Relaxed structures: CdHg3Zn4Se8

In CdHg3Zn4Se8, every Hg atom was replaced by Mg or Pb. Each began in the structure of CdHg3Zn4Se8, and the atoms and the lattice relaxed within its symmetry.

CdHg3Zn4Se8 (P3m1), relaxed in HSE06:
{"group": "P3m1", "cell": {"a": 4.189, "c": 27.567}, "sites": [["Cd", "1a", 0, 0, 0.8845], ["Hg", "1a", 0, 0, 0.2516], ["Hg", "1a", 0, 0, 0.6181], ["Hg", "1c", "2/3", "1/3", 0.752], ["Se", "1a", 0, 0, 0.3477], ["Se", "1a", 0, 0, 0.7138], ["Se", "1a", 0, 0, 0.9807], ["Se", "1b", "1/3", "2/3", 0.0976], ["Se", "1b", "1/3", "2/3", 0.5804], ["Se", "1c", "2/3", "1/3", 0.2136], ["Se", "1c", "2/3", "1/3", 0.4642], ["Se", "1c", "2/3", "1/3", 0.8478], ["Zn", "1b", "1/3", "2/3", 0.0081], ["Zn", "1b", "1/3", "2/3", 0.4911], ["Zn", "1c", "2/3", "1/3", 0.1244], ["Zn", "1c", "2/3", "1/3", 0.3746]]}

CdHg3Zn4Se8 (P3m1), relaxed in CAM-B3LYP+SOC:
{"group": "P3m1", "cell": {"a": 4.188, "c": 27.561}, "sites": [["Cd", "1a", 0, 0, 0.884], ["Hg", "1a", 0, 0, 0.2515], ["Hg", "1a", 0, 0, 0.6182], ["Hg", "1c", "2/3", "1/3", 0.7516], ["Se", "1a", 0, 0, 0.3476], ["Se", "1a", 0, 0, 0.714], ["Se", "1a", 0, 0, 0.9803], ["Se", "1b", "1/3", "2/3", 0.0974], ["Se", "1b", "1/3", "2/3", 0.5809], ["Se", "1c", "2/3", "1/3", 0.2139], ["Se", "1c", "2/3", "1/3", 0.4644], ["Se", "1c", "2/3", "1/3", 0.8475], ["Zn", "1b", "1/3", "2/3", 0.0079], ["Zn", "1b", "1/3", "2/3", 0.4916], ["Zn", "1c", "2/3", "1/3", 0.1246], ["Zn", "1c", "2/3", "1/3", 0.3748]]}

CdMg3Zn4Se8 (P3m1), relaxed in HSE06:
{"group": "P3m1", "cell": {"a": 4.129, "c": 27.142}, "sites": [["Cd", "1a", 0, 0, 0.8812], ["Mg", "1a", 0, 0, 0.251], ["Mg", "1a", 0, 0, 0.6186], ["Mg", "1c", "2/3", "1/3", 0.7472], ["Se", "1a", 0, 0, 0.3462], ["Se", "1a", 0, 0, 0.7135], ["Se", "1a", 0, 0, 0.9787], ["Se", "1b", "1/3", "2/3", 0.0984], ["Se", "1b", "1/3", "2/3", 0.5856], ["Se", "1c", "2/3", "1/3", 0.2179], ["Se", "1c", "2/3", "1/3", 0.4661], ["Se", "1c", "2/3", "1/3", 0.8419], ["Zn", "1b", "1/3", "2/3", 0.0074], ["Zn", "1b", "1/3", "2/3", 0.4946], ["Zn", "1c", "2/3", "1/3", 0.1269], ["Zn", "1c", "2/3", "1/3", 0.3752]]}

CdMg3Zn4Se8 (P3m1), relaxed in PBEsol:
{"group": "P3m1", "cell": {"a": 4.09, "c": 26.974}, "sites": [["Cd", "1a", 0, 0, 0.8827], ["Mg", "1a", 0, 0, 0.2511], ["Mg", "1a", 0, 0, 0.6182], ["Mg", "1c", "2/3", "1/3", 0.748], ["Se", "1a", 0, 0, 0.3466], ["Se", "1a", 0, 0, 0.7133], ["Se", "1a", 0, 0, 0.9797], ["Se", "1b", "1/3", "2/3", 0.0983], ["Se", "1b", "1/3", "2/3", 0.584], ["Se", "1c", "2/3", "1/3", 0.2169], ["Se", "1c", "2/3", "1/3", 0.4655], ["Se", "1c", "2/3", "1/3", 0.8431], ["Zn", "1b", "1/3", "2/3", 0.0078], ["Zn", "1b", "1/3", "2/3", 0.4936], ["Zn", "1c", "2/3", "1/3", 0.1264], ["Zn", "1c", "2/3", "1/3", 0.3751]]}

CdMg3Zn4Se8 (P3m1), relaxed in r2SCAN:
{"group": "P3m1", "cell": {"a": 4.111, "c": 27.071}, "sites": [["Cd", "1a", 0, 0, 0.882], ["Mg", "1a", 0, 0, 0.2511], ["Mg", "1a", 0, 0, 0.6182], ["Mg", "1c", "2/3", "1/3", 0.7472], ["Se", "1a", 0, 0, 0.3464], ["Se", "1a", 0, 0, 0.7131], ["Se", "1a", 0, 0, 0.9796], ["Se", "1b", "1/3", "2/3", 0.0986], ["Se", "1b", "1/3", "2/3", 0.5847], ["Se", "1c", "2/3", "1/3", 0.2176], ["Se", "1c", "2/3", "1/3", 0.4658], ["Se", "1c", "2/3", "1/3", 0.842], ["Zn", "1b", "1/3", "2/3", 0.008], ["Zn", "1b", "1/3", "2/3", 0.4941], ["Zn", "1c", "2/3", "1/3", 0.127], ["Zn", "1c", "2/3", "1/3", 0.3753]]}

CdMg3Zn4Se8 (P3m1), relaxed in r2SCAN+rVV10:
{"group": "P3m1", "cell": {"a": 4.093, "c": 26.977}, "sites": [["Cd", "1a", 0, 0, 0.8824], ["Mg", "1a", 0, 0, 0.2511], ["Mg", "1a", 0, 0, 0.6181], ["Mg", "1c", "2/3", "1/3", 0.7473], ["Se", "1a", 0, 0, 0.3464], ["Se", "1a", 0, 0, 0.7131], ["Se", "1a", 0, 0, 0.9798], ["Se", "1b", "1/3", "2/3", 0.0986], ["Se", "1b", "1/3", "2/3", 0.5845], ["Se", "1c", "2/3", "1/3", 0.2174], ["Se", "1c", "2/3", "1/3", 0.4657], ["Se", "1c", "2/3", "1/3", 0.8421], ["Zn", "1b", "1/3", "2/3", 0.008], ["Zn", "1b", "1/3", "2/3", 0.4939], ["Zn", "1c", "2/3", "1/3", 0.1268], ["Zn", "1c", "2/3", "1/3", 0.3752]]}

CdMg3Zn4Se8 (P3m1), relaxed in CAM-B3LYP+SOC:
{"group": "P3m1", "cell": {"a": 4.126, "c": 27.128}, "sites": [["Cd", "1a", 0, 0, 0.8807], ["Mg", "1a", 0, 0, 0.2509], ["Mg", "1a", 0, 0, 0.6188], ["Mg", "1c", "2/3", "1/3", 0.7469], ["Se", "1a", 0, 0, 0.346], ["Se", "1a", 0, 0, 0.7136], ["Se", "1a", 0, 0, 0.9784], ["Se", "1b", "1/3", "2/3", 0.0983], ["Se", "1b", "1/3", "2/3", 0.5861], ["Se", "1c", "2/3", "1/3", 0.2181], ["Se", "1c", "2/3", "1/3", 0.4663], ["Se", "1c", "2/3", "1/3", 0.8416], ["Zn", "1b", "1/3", "2/3", 0.0072], ["Zn", "1b", "1/3", "2/3", 0.4951], ["Zn", "1c", "2/3", "1/3", 0.1271], ["Zn", "1c", "2/3", "1/3", 0.3754]]}

CdPb3Zn4Se8 (P3m1), unstable to distortion according to a learned potential, relaxed in PBEsol:
{"group": "P3m1", "cell": {"a": 4.097, "c": 30.645}, "sites": [["Cd", "1a", 0, 0, 0.9021], ["Pb", "1a", 0, 0, 0.2484], ["Pb", "1a", 0, 0, 0.6127], ["Pb", "1c", "2/3", "1/3", 0.7657], ["Se", "1a", 0, 0, 0.3532], ["Se", "1a", 0, 0, 0.714], ["Se", "1a", 0, 0, 0.9897], ["Se", "1b", "1/3", "2/3", 0.094], ["Se", "1b", "1/3", "2/3", 0.5616], ["Se", "1c", "2/3", "1/3", 0.1975], ["Se", "1c", "2/3", "1/3", 0.4583], ["Se", "1c", "2/3", "1/3", 0.8682], ["Zn", "1b", "1/3", "2/3", 0.0123], ["Zn", "1b", "1/3", "2/3", 0.4799], ["Zn", "1c", "2/3", "1/3", 0.1158], ["Zn", "1c", "2/3", "1/3", 0.3769]]}

CdPb3Zn4Se8 (P3m1), unstable to distortion according to a learned potential, relaxed in r2SCAN:
{"group": "P3m1", "cell": {"a": 4.125, "c": 31.001}, "sites": [["Cd", "1a", 0, 0, 0.9027], ["Pb", "1a", 0, 0, 0.2476], ["Pb", "1a", 0, 0, 0.6115], ["Pb", "1c", "2/3", "1/3", 0.7655], ["Se", "1a", 0, 0, 0.3536], ["Se", "1a", 0, 0, 0.7145], ["Se", "1a", 0, 0, 0.9905], ["Se", "1b", "1/3", "2/3", 0.0943], ["Se", "1b", "1/3", "2/3", 0.5611], ["Se", "1c", "2/3", "1/3", 0.1973], ["Se", "1c", "2/3", "1/3", 0.4582], ["Se", "1c", "2/3", "1/3", 0.8693], ["Zn", "1b", "1/3", "2/3", 0.0126], ["Zn", "1b", "1/3", "2/3", 0.4793], ["Zn", "1c", "2/3", "1/3", 0.1156], ["Zn", "1c", "2/3", "1/3", 0.3768]]}

CdPb3Zn4Se8 (P3m1), unstable to distortion according to a learned potential, relaxed in r2SCAN+rVV10:
{"group": "P3m1", "cell": {"a": 4.097, "c": 30.848}, "sites": [["Cd", "1a", 0, 0, 0.9028], ["Pb", "1a", 0, 0, 0.2482], ["Pb", "1a", 0, 0, 0.612], ["Pb", "1c", "2/3", "1/3", 0.7658], ["Se", "1a", 0, 0, 0.3533], ["Se", "1a", 0, 0, 0.7141], ["Se", "1a", 0, 0, 0.9904], ["Se", "1b", "1/3", "2/3", 0.0942], ["Se", "1b", "1/3", "2/3", 0.5609], ["Se", "1c", "2/3", "1/3", 0.1972], ["Se", "1c", "2/3", "1/3", 0.4581], ["Se", "1c", "2/3", "1/3", 0.8687], ["Zn", "1b", "1/3", "2/3", 0.0127], ["Zn", "1b", "1/3", "2/3", 0.4795], ["Zn", "1c", "2/3", "1/3", 0.1157], ["Zn", "1c", "2/3", "1/3", 0.3768]]}

CdPb3Zn4Se8 (P3m1), unstable to distortion according to a learned potential, relaxed in CAM-B3LYP+SOC:
{"group": "P3m1", "cell": {"a": 4.149, "c": 31.499}, "sites": [["Cd", "1a", 0, 0, 0.9026], ["Pb", "1a", 0, 0, 0.2458], ["Pb", "1a", 0, 0, 0.6099], ["Pb", "1c", "2/3", "1/3", 0.7649], ["Se", "1a", 0, 0, 0.3544], ["Se", "1a", 0, 0, 0.7159], ["Se", "1a", 0, 0, 0.9909], ["Se", "1b", "1/3", "2/3", 0.0945], ["Se", "1b", "1/3", "2/3", 0.5618], ["Se", "1c", "2/3", "1/3", 0.1976], ["Se", "1c", "2/3", "1/3", 0.4588], ["Se", "1c", "2/3", "1/3", 0.8718], ["Zn", "1b", "1/3", "2/3", 0.0118], ["Zn", "1b", "1/3", "2/3", 0.4787], ["Zn", "1c", "2/3", "1/3", 0.1146], ["Zn", "1c", "2/3", "1/3", 0.3765]]}

CdPb3Zn4Se8 (P3m1), held on the lattice of CdHg3Zn4Se8, relaxed in HSE06:
{"group": "P3m1", "cell": {"a": 4.189, "c": 27.568}, "sites": [["Cd", "1a", 0, 0, 0.8999], ["Pb", "1a", 0, 0, 0.2489], ["Pb", "1a", 0, 0, 0.6119], ["Pb", "1c", "2/3", "1/3", 0.7667], ["Se", "1a", 0, 0, 0.3558], ["Se", "1a", 0, 0, 0.7156], ["Se", "1a", 0, 0, 0.9929], ["Se", "1b", "1/3", "2/3", 0.0968], ["Se", "1b", "1/3", "2/3", 0.562], ["Se", "1c", "2/3", "1/3", 0.1992], ["Se", "1c", "2/3", "1/3", 0.4599], ["Se", "1c", "2/3", "1/3", 0.8718], ["Zn", "1b", "1/3", "2/3", 0.0093], ["Zn", "1b", "1/3", "2/3", 0.4748], ["Zn", "1c", "2/3", "1/3", 0.1121], ["Zn", "1c", "2/3", "1/3", 0.3728]]}

CdPb3Zn4Se8 (P3m1), held on the lattice of CdHg3Zn4Se8, relaxed in PBEsol:
{"group": "P3m1", "cell": {"a": 4.141, "c": 27.368}, "sites": [["Cd", "1a", 0, 0, 0.9008], ["Pb", "1a", 0, 0, 0.2498], ["Pb", "1a", 0, 0, 0.6121], ["Pb", "1c", "2/3", "1/3", 0.7673], ["Se", "1a", 0, 0, 0.3564], ["Se", "1a", 0, 0, 0.715], ["Se", "1a", 0, 0, 0.9938], ["Se", "1b", "1/3", "2/3", 0.097], ["Se", "1b", "1/3", "2/3", 0.5607], ["Se", "1c", "2/3", "1/3", 0.1988], ["Se", "1c", "2/3", "1/3", 0.4594], ["Se", "1c", "2/3", "1/3", 0.8718], ["Zn", "1b", "1/3", "2/3", 0.0095], ["Zn", "1b", "1/3", "2/3", 0.4738], ["Zn", "1c", "2/3", "1/3", 0.1119], ["Zn", "1c", "2/3", "1/3", 0.3722]]}

CdPb3Zn4Se8 (P3m1), held on the lattice of CdHg3Zn4Se8, relaxed in r2SCAN:
{"group": "P3m1", "cell": {"a": 4.167, "c": 27.583}, "sites": [["Cd", "1a", 0, 0, 0.9006], ["Pb", "1a", 0, 0, 0.2493], ["Pb", "1a", 0, 0, 0.612], ["Pb", "1c", "2/3", "1/3", 0.7671], ["Se", "1a", 0, 0, 0.356], ["Se", "1a", 0, 0, 0.7153], ["Se", "1a", 0, 0, 0.9935], ["Se", "1b", "1/3", "2/3", 0.0968], ["Se", "1b", "1/3", "2/3", 0.561], ["Se", "1c", "2/3", "1/3", 0.1987], ["Se", "1c", "2/3", "1/3", 0.4594], ["Se", "1c", "2/3", "1/3", 0.8719], ["Zn", "1b", "1/3", "2/3", 0.0097], ["Zn", "1b", "1/3", "2/3", 0.4744], ["Zn", "1c", "2/3", "1/3", 0.1121], ["Zn", "1c", "2/3", "1/3", 0.3727]]}

CdPb3Zn4Se8 (P3m1), held on the lattice of CdHg3Zn4Se8, relaxed in r2SCAN+rVV10:
{"group": "P3m1", "cell": {"a": 4.141, "c": 27.473}, "sites": [["Cd", "1a", 0, 0, 0.9011], ["Pb", "1a", 0, 0, 0.2496], ["Pb", "1a", 0, 0, 0.612], ["Pb", "1c", "2/3", "1/3", 0.7675], ["Se", "1a", 0, 0, 0.3563], ["Se", "1a", 0, 0, 0.7151], ["Se", "1a", 0, 0, 0.9939], ["Se", "1b", "1/3", "2/3", 0.0969], ["Se", "1b", "1/3", "2/3", 0.5606], ["Se", "1c", "2/3", "1/3", 0.1985], ["Se", "1c", "2/3", "1/3", 0.4593], ["Se", "1c", "2/3", "1/3", 0.872], ["Zn", "1b", "1/3", "2/3", 0.0097], ["Zn", "1b", "1/3", "2/3", 0.4739], ["Zn", "1c", "2/3", "1/3", 0.1118], ["Zn", "1c", "2/3", "1/3", 0.3724]]}

CdPb3Zn4Se8 (P3m1), held on the lattice of CdHg3Zn4Se8, relaxed in CAM-B3LYP+SOC:
{"group": "P3m1", "cell": {"a": 4.188, "c": 27.562}, "sites": [["Cd", "1a", 0, 0, 0.8993], ["Pb", "1a", 0, 0, 0.2483], ["Pb", "1a", 0, 0, 0.6117], ["Pb", "1c", "2/3", "1/3", 0.7666], ["Se", "1a", 0, 0, 0.3555], ["Se", "1a", 0, 0, 0.7161], ["Se", "1a", 0, 0, 0.9923], ["Se", "1b", "1/3", "2/3", 0.0964], ["Se", "1b", "1/3", "2/3", 0.5626], ["Se", "1c", "2/3", "1/3", 0.1992], ["Se", "1c", "2/3", "1/3", 0.46], ["Se", "1c", "2/3", "1/3", 0.8722], ["Zn", "1b", "1/3", "2/3", 0.0092], ["Zn", "1b", "1/3", "2/3", 0.4755], ["Zn", "1c", "2/3", "1/3", 0.1122], ["Zn", "1c", "2/3", "1/3", 0.3731]]}
